Relaxed structures: MoN

The crystal structure of MoN at 10 GPa was changed from NiAs type to C2/m, P63mc or wurtzite. The composition was held, and the atoms and the lattice relaxed at 10 GPa within each structure's symmetry.

MoN (P63mc), at 10 GPa, started as P63mc, relaxed in PBE (VASP):
{"group": "P6_3mc", "cell": {"a": 5.681, "c": 5.638}, "sites": [["Mo", "2a", 0, 0, 0.4864], ["Mo", "6c", 0.0205, 0.5103, 0.9922], ["N", "2b", "1/3", "2/3", 0.722], ["N", "6c", 0.1666, 0.3333, 0.2473]]}

MoN (P63mc), at 10 GPa, started as wurtzite, relaxed in PBE (VASP):
{"group": "P6_3mc", "cell": {"a": 2.917, "c": 6.217}, "sites": [["Mo", "2b", "1/3", "2/3", 0.03], ["N", "2b", "1/3", "2/3", 0.346]]}
